Mg10InAs (Amm2)

The starting structure is that of Mg5Sn (Amm2), with Sn replaced by equal parts of In and As in one ordered arrangement.

VASP relaxed the cell in PBEsol, with PBE PAW potentials (Mg, As, In_d), a 450 eV cutoff, Gaussian smearing of 0.1 eV. A copy was also relaxed with the machine-learned potential PET-OMAD-S.

Computing times, on virtual CPUs of a shared server
Method | k-points | One run
PBEsol (VASP) | 10×10×3 | 2.5 min on 2 CPUs
r2SCAN (VASP) | 10×10×3 | 7.1 min on 2 CPUs
PET-OMAD-S | n/a | under 1 s on 1 CPU
One run is the wall time to compute the 12-atom cell from scratch, at fixed geometry with those k-points, plus any analysis of its bands, orbitals and charges, which differs between methods.

The density of states is a broadened average over interpolated bands, and can be 20% or more from the value at the Fermi level itself. The k-mesh alone can make changes of about 3% in the density of states, so its trend here is hardly resolved.

The crystal is orthorhombic (Amm2). Its primitive cell in extended XYZ format, in Å:
12
Lattice="0 3.24 0 0 -1.62 7.9124 10.1982 0 0" pbc="T T T"
Mg 2.577 1.62 7.904
Mg 2.633 0 5.211
Mg 2.535 1.62 2.617
Mg 5.099 0 1.927
Mg 5.099 0 7.025
Mg 7.621 1.62 7.904
Mg 7.565 0 5.211
Mg 7.664 1.62 2.617
Mg 0 0 1.803
Mg 0 0 7.033
As 5.099 1.62 4.342
In 0 1.62 4.431

Method | Formation energy (eV/atom) | Density of states within 0.4 eV of E_F (states/eV per atom)
PBEsol | −0.057 | 0.40
PET-OMAD-S | −0.060 | n/a

Local-orbital LDA in the program CP2K has no result, as its relaxation didn't settle in 14 steps.

At 0 K, PET-OMAD-S finds almost no stiffness against one strain.